Relaxed structures: AlSbP2Cl2

In AlSbP2Cl2, every Cl atom was replaced by F, Br or I. Each began in the structure of AlSbP2Cl2, and the atoms and the lattice relaxed within its symmetry.

AlSbP2Cl2 (P2/m), unstable to distortion according to a learned potential, relaxed in PBEsol (Quantum ESPRESSO):
{"group": "P2/m", "cell": {"a": 4.832, "b": 3.894, "c": 7.129, "beta": 101.43}, "sites": [["Al", "1f", 0, 0.5, 0.5], ["Cl", "2n", 0.254, 0.5, 0.8303], ["P", "2m", 0.285, 0, 0.4262], ["Sb", "1a", 0, 0, 0]]}

AlSbP2Br2 (P2/m), held on the lattice of AlSbP2Cl2, relaxed in PBEsol (Quantum ESPRESSO):
{"group": "P2/m", "cell": {"a": 4.831, "b": 3.894, "c": 7.13, "beta": 101.42}, "sites": [["Al", "1f", 0, 0.5, 0.5], ["Br", "2n", 0.2839, 0.5, 0.8229], ["P", "2m", 0.2853, 0, 0.4238], ["Sb", "1a", 0, 0, 0]]}
